Relaxed structures: Hf4C3N

Biaxial strain was applied to Hf4C3N in the (001) plane. Positive strain is tensile. The atoms and the rest of the lattice relaxed, so that the only stress is the imposed one.

Hf4C3N (Pm-3m), +0.8% biaxial strain in the (001) plane, relaxed in PBE (VASP):
{"group": "P4/mmm", "cell": {"a": 4.656, "c": 4.605}, "sites": [["C", "1b", 0, 0, 0.5], ["C", "2f", 0, 0.5, 0], ["Hf", "1a", 0, 0, 0], ["Hf", "1c", 0.5, 0.5, 0], ["Hf", "2e", 0, 0.5, 0.5], ["N", "1d", 0.5, 0.5, 0.5]]}

Hf4C3N (Pm-3m), +1.6% biaxial strain in the (001) plane, relaxed in PBE (VASP):
{"group": "P4/mmm", "cell": {"a": 4.693, "c": 4.591}, "sites": [["C", "1b", 0, 0, 0.5], ["C", "2f", 0, 0.5, 0], ["Hf", "1a", 0, 0, 0], ["Hf", "1c", 0.5, 0.5, 0], ["Hf", "2e", 0, 0.5, 0.5], ["N", "1d", 0.5, 0.5, 0.5]]}

Hf4C3N (Pm-3m), +2.4% biaxial strain in the (001) plane, relaxed in PBE (VASP):
{"group": "P4/mmm", "cell": {"a": 4.73, "c": 4.578}, "sites": [["C", "1b", 0, 0, 0.5], ["C", "2f", 0, 0.5, 0], ["Hf", "1a", 0, 0, 0], ["Hf", "1c", 0.5, 0.5, 0], ["Hf", "2e", 0, 0.5, 0.5], ["N", "1d", 0.5, 0.5, 0.5]]}

Hf4C3N (Pm-3m), +2.4% biaxial strain in the (001) plane, other dimensions held, relaxed in PBE (VASP):
{"group": "P4/mmm", "cell": {"a": 4.73, "c": 4.619}, "sites": [["C", "1b", 0, 0, 0.5], ["C", "2f", 0, 0.5, 0], ["Hf", "1a", 0, 0, 0], ["Hf", "1c", 0.5, 0.5, 0], ["Hf", "2e", 0, 0.5, 0.5], ["N", "1d", 0.5, 0.5, 0.5]]}
